Relaxed structures: Co2Pd

The amount of Zn in Co2Pd was varied, by putting it in place of one Co atom in cells of 27, 12 and 6 atoms. In each cell the atoms and the lattice relaxed.

Zn substituting for Co in Co2Pd (P-3m1), 5.56% Zn, spin-polarized, relaxed in PBE (VASP):
{"group": "R3m", "cell": {"a": 7.913, "c": 18.937}, "sites": [["Co", "3a", 0, 0, 0.4389], ["Co", "3a", 0, 0, 0.7718], ["Co", "9b", 0.2183, 0.4366, 0.6713], ["Co", "9b", 0.2215, 0.1108, 0.6713], ["Co", "9b", 0.2221, 0.4441, 0.0059], ["Co", "18c", 0.0094, 0.3342, 0.4389], ["Pd", "9b", 0.11, 0.555, 0.889], ["Pd", "9b", 0.111, 0.5555, 0.5558], ["Pd", "9b", 0.111, 0.5555, 0.2223], ["Zn", "3a", 0, 0, 0.1092]]}

Zn substituting for Co in Co2Pd (P-3m1), 12.5% Zn, spin-polarized, relaxed in PBE (VASP):
{"group": "P3m1", "cell": {"a": 5.302, "c": 6.314}, "sites": [["Co", "1c", "2/3", "1/3", 0.3515], ["Co", "3d", 0.0063, 0.5031, 0.6477], ["Co", "3d", 0.1722, 0.3445, 0.3461], ["Pd", "1b", "1/3", "2/3", 0.9984], ["Pd", "3d", 0.3353, 0.1676, 0.0021], ["Zn", "1a", 0, 0, 0.6623]]}

Zn substituting for Co in Co2Pd (P-3m1), 25% Zn, spin-polarized, relaxed in PBE (VASP):
6
Lattice="2.6696 0 0 -1.3348 2.312 0 0 0 12.6626" pbc="T T T"
Co 1.335 0.771 2.107
Zn 0 1.541 4.172
Pd 0 0 6.378
Co 1.335 0.771 8.576
Co 0 1.541 10.448
Pd 0 0 12.638
